Relaxed structures: Ge

The crystal structure of Ge was changed from diamond to P43212 or P42/mnm. The composition was held, and the atoms and the lattice relaxed within each structure's symmetry.

Ge (Fd-3m), relaxed in MS-PBEl (VASP):
{"group": "Fd-3m", "origin": 2, "cell": {"a": 5.693}, "sites": [["Ge", "8a", 0.125, 0.125, 0.125]]}

Ge (P42/mnm), relaxed in LDA (Quantum ESPRESSO):
{"group": "P4_2/mnm", "cell": {"a": 5.522, "c": 9.911}, "sites": [["Ge", "4d", 0, 0.5, 0.25], ["Ge", "8j", 0.1563, 0.1563, 0.1237]]}

Ge (P42/mnm), relaxed in MS-PBEl (VASP):
{"group": "P4_2/mnm", "cell": {"a": 5.624, "c": 9.973}, "sites": [["Ge", "4d", 0, 0.5, 0.25], ["Ge", "8j", 0.1558, 0.1558, 0.1248]]}
